GaBiSe (P21/m)

GaBiSe was modelled from AlBiSe (P21/m) by replacing Al by Ga.

We optimised the atoms and lattice with plane-wave r2SCAN+D3(BJ) in our DFT code, keeping the symmetry. We then ran v2-sregTM (VASP) on the result. For comparison we relaxed it with the hybrid HSE06+D3(BJ) (our DFT code) and rVV10 (our DFT code).

Computing times, on virtual CPUs of a shared AMD EPYC server
Method | k-points | One run
r2SCAN+D3(BJ) (our DFT code) | 7×10×6 | 2.6 min on 1 CPU
rVV10 (our DFT code) | 7×10×6 | 74 s on 1 CPU
r2SCAN+rVV10 (our DFT code) | 7×10×6 | 92 s on 2 CPUs
v2-sregTM (VASP) | 7×10×6 | not given
HSE06+D3(BJ) (our DFT code) | 3×4×2 | 56 s on 1 CPU
MN12-SX (VASP) | 4×6×3 | not given
One run is the wall time to compute the 6-atom cell from scratch, at fixed geometry with those k-points, plus any analysis of its bands, orbitals and charges, which differs between methods. Semilocal runs correct the energies, forces and stresses of HSE06+D3(BJ) (our DFT code) for a coarse k-mesh, and a single run's time leaves them out.

Spin-orbit coupling is left out of the properties listed below, though the crystal holds Bi. HSE06+D3(BJ) (our DFT code): In tests on layered crystals, this functional made a layer's own lattice about 1% too small, and put the layers about 3% too close. v2-sregTM is a simplified and regularised form of Tao and Mo's meta-GGA. v2-sregTM typically makes a semiconductor's gap 0.9 eV too narrow. The HSE06+D3(BJ) k-mesh is coarse, which can put its gap about 0.05 eV off.

The crystal is monoclinic (P21/m). Its primitive cell in fractional coordinates:
a, b, c = 6.247, 3.976, 7.529 Å; α, β, γ = 90°, 107.57°, 90°
Ga 0.1306 0.75 0.6757
Ga 0.8694 0.25 0.3243
Se 0.7364 0.75 0.4638
Se 0.2636 0.25 0.5362
Bi 0.1873 0.75 0.0466
Bi 0.8127 0.25 0.9534

Property | Method and value
Band gap (eV) | r2SCAN+D3(BJ) gives 0.66, HSE06+D3(BJ) gives 0.72, v2-sregTM gives 0.53
Formation energy (eV/atom) | r2SCAN+D3(BJ) gives −0.363, HSE06+D3(BJ) gives −0.346, rVV10 gives −0.276
Volume per atom (Å³) | r2SCAN+D3(BJ) gives 29.72, HSE06+D3(BJ) gives 27.51, rVV10 gives 30.56
Bulk modulus (GPa) | HSE06+D3(BJ) gives 26, rVV10 gives 21
Harmonic-mean electron mass (m_e) | HSE06+D3(BJ) gives 0.554
Harmonic-mean hole mass (m_e) | r2SCAN+D3(BJ) gives 0.14, HSE06+D3(BJ) gives 0.13, v2-sregTM gives 0.13

In r2SCAN+D3(BJ) the gap is indirect; the valence edge is mainly Bi p; the conduction edge is mainly Ga s and Se p. LDA in the program VASP disagrees on the harmonic-mean electron mass, giving 0.176 m_e.

At 0 K, r2SCAN+D3(BJ) finds no imaginary vibration at the zone centre.